Computed properties of Al2SnIBr5 (P1)

This crystal was modelled from Ga2SnI6 (R3) by replacing Ga by Al, then replacing 83.3% of the I by Br in an ordered pattern.

VASP relaxed the cell in HSE06+D3, with PBE PAW potentials (Al, Br, Sn_d, I_GW), a 450 eV cutoff, Gaussian smearing of 0.02 eV, 25% exact exchange screened at 0.2 1/Å, and energies, forces and stresses corrected to twice the k-points along each axis by r2SCAN's change. That geometry also served for G0W0@PBEsol (VASP).

Computing times, on virtual CPUs of a shared Intel Xeon server
Method | k-points | One run
HSE06+D3 (VASP) | 2×2×2 | 6.5 min on 4 CPUs
r2SCAN+D3(BJ) (VASP) | 4×4×4 | 3.7 min on 6 CPUs
r2SCAN (VASP) | 4×4×4 | 8.3 min on 4 CPUs
Hartree-Fock (VASP) | 2×2×2 | 3.3 min on 12 CPUs
G0W0@PBEsol (VASP) | 3×3×3 | 43 min on 16 CPUs
evGW0@r2SCAN (VASP) | 2×2×2 | 37 min on 16 CPUs
One run is the wall time to compute the 9-atom cell from scratch, at fixed geometry with those k-points, plus any analysis of its bands, orbitals and charges, which differs between methods. Semilocal runs correct the energies, forces and stresses of HSE06+D3 (VASP) for a coarse k-mesh, and a single run's time leaves them out.

The G0W0@PBEsol k-mesh misses a band edge, which was reached by a step of 0.24 eV along the r2SCAN+D3(BJ) bands. Spin-orbit coupling is left out of the properties listed below, though the crystal holds I. HSE06+D3 (VASP): In tests on layered crystals, this functional mostly had a layer's own lattice within 1%, but put the layers 2 to 3% too far apart. The HSE06+D3 k-mesh is coarse, which can put its gap about 0.1 eV off. A review of the runs doubts the band gap from evGW0@r2SCAN (VASP) and Hartree-Fock (VASP), as the step to a band edge, which was taken from another method's bands, may not hold here.

The crystal is triclinic (P1). Its primitive cell in extended XYZ format, in Å:
9
Lattice="3.7581 2.2952 8.0113 -3.19 2.1984 7.7727 0.197 -3.8168 7.7034" pbc="T T T"
Al -3.161 2.15 7.905
Al 0.902 0.549 21.131
Sn 0.401 0.471 14.527
Br -1.051 2.478 8.924
Br 2.72 0.419 9.104
Br 2.691 0.4 16.351
Br -1.803 0.127 12.204
Br 1.555 2.401 12.444
I 1.554 -1.635 12.636

At 0 K, the machine-learned potential PET-OMAD-S+D3(BJ) finds no imaginary vibration in a supercell of 36 atoms.

Method | Band gap (eV) | Volume per atom (Å³)
HSE06+D3 | 3.14 | 36.57
G0W0@PBEsol | 3.72 | n/a

In HSE06+D3 the gap is indirect. The self-consistent evGW0@r2SCAN in the program VASP gives a band gap of 4.17 eV. Hartree-Fock typically makes a semiconductor's gap 5.9 eV too wide. Hartree-Fock in the program VASP disagrees on the band gap, giving 8.65 eV. The machine-learned potential PET-OMAD-S+D3(BJ) disagrees on the volume per atom, giving 30.17 Å³.